Relaxed structures: Mn2SSe

Shear strain was applied to Mn2SSe between [001] and [100]. The strain is the decrease of the right angle between them, in hundredths of a radian. Only the atoms relaxed in the strained cells.

Mn2SSe (C222), +1.12% shear strain between [001] and [100], spin-polarized, relaxed in PBE (Quantum ESPRESSO):
{"group": "C2", "cell": {"a": 5.579, "b": 5.671, "c": 5.678, "beta": 90.64}, "sites": [["Mn", "4c", 0.2491, 0.7488, 0.2309], ["S", "2a", 0, 0.0017, 0], ["Se", "2b", 0, 0.5007, 0.5]]}

Mn2SSe (C222), +2.25% shear strain between [001] and [100], spin-polarized, relaxed in PBE (Quantum ESPRESSO):
{"group": "C2", "cell": {"a": 5.579, "b": 5.671, "c": 5.679, "beta": 91.29}, "sites": [["Mn", "4c", 0.2486, 0.7477, 0.2309], ["S", "2a", 0, 0.003, 0], ["Se", "2b", 0, 0.5017, 0.5]]}

Mn2SSe (C222), +3.38% shear strain between [001] and [100], spin-polarized, relaxed in PBE (Quantum ESPRESSO):
{"group": "C2", "cell": {"a": 5.579, "b": 5.671, "c": 5.679, "beta": 91.94}, "sites": [["Mn", "4c", 0.2479, 0.7465, 0.2308], ["S", "2a", 0, 0.0045, 0], ["Se", "2b", 0, 0.5026, 0.5]]}
